Relaxed structures: La2CrFeO6

A uniaxial stress strained La2CrFeO6 along [1-100]. Positive strain is tensile. The atoms and the rest of the lattice relaxed, so that the only stress is the imposed one.

La2CrFeO6 (R-3), -3% uniaxial strain along [1-100], spin-polarized, relaxed in PBEsol (VASP):
{"group": "P-1", "cell": {"a": 5.395, "b": 5.407, "c": 5.433, "alpha": 61.22, "beta": 61.14, "gamma": 61.72}, "sites": [["Cr", "1h", 0.5, 0.5, 0.5], ["Fe", "1a", 0, 0, 0], ["La", "2i", 0.2461, 0.2546, 0.2505], ["O", "2i", 0.1952, 0.7241, 0.3143], ["O", "2i", 0.2372, 0.6838, 0.8057], ["O", "2i", 0.3299, 0.1794, 0.7424]]}

La2CrFeO6 (R-3), -1.5% uniaxial strain along [1-100], spin-polarized, relaxed in PBEsol (VASP):
{"group": "P-1", "cell": {"a": 5.445, "b": 5.45, "c": 5.47, "alpha": 60.87, "beta": 60.29, "gamma": 60.18}, "sites": [["Cr", "1h", 0.5, 0.5, 0.5], ["Fe", "1a", 0, 0, 0], ["La", "2i", 0.2499, 0.2429, 0.2576], ["O", "2i", 0.2088, 0.7859, 0.301], ["O", "2i", 0.2551, 0.6657, 0.8244], ["O", "2i", 0.2991, 0.2105, 0.7021]]}

La2CrFeO6 (R-3), +1.5% uniaxial strain along [1-100], spin-polarized, relaxed in PBEsol (VASP):
{"group": "P-1", "cell": {"a": 5.43, "b": 5.433, "c": 5.476, "alpha": 61.1, "beta": 61.52, "gamma": 60.11}, "sites": [["Cr", "1h", 0.5, 0.5, 0.5], ["Fe", "1a", 0, 0, 0], ["La", "2i", 0.2449, 0.2481, 0.2582], ["O", "2i", 0.2074, 0.3027, 0.7059], ["O", "2i", 0.2176, 0.7978, 0.6931], ["O", "2i", 0.3354, 0.7422, 0.1753]]}

La2CrFeO6 (R-3), +3% uniaxial strain along [1-100], spin-polarized, relaxed in PBEsol (VASP):
{"group": "P-1", "cell": {"a": 5.409, "b": 5.417, "c": 5.481, "alpha": 90.35, "beta": 117.77, "gamma": 119.88}, "sites": [["Cr", "1g", 0, 0.5, 0.5], ["Fe", "1a", 0, 0, 0], ["La", "2i", 0.4931, 0.2462, 0.7413], ["O", "2i", 0.0235, 0.8028, 0.3112], ["O", "2i", 0.0774, 0.7411, 0.8251], ["O", "2i", 0.4889, 0.6938, 0.7081]]}

La2CrFeO6 (R-3), +3% uniaxial strain along [1-100], other dimensions held, spin-polarized, relaxed in PBEsol (VASP):
{"group": "P-1", "cell": {"a": 5.443, "b": 5.443, "c": 5.485, "alpha": 62.18, "beta": 62.18, "gamma": 60.93}, "sites": [["Cr", "1h", 0.5, 0.5, 0.5], ["Fe", "1a", 0, 0, 0], ["La", "2i", 0.2477, 0.2477, 0.2569], ["O", "2i", 0.1937, 0.3174, 0.7193], ["O", "2i", 0.2359, 0.8091, 0.6818], ["O", "2i", 0.3344, 0.7429, 0.1769]]}
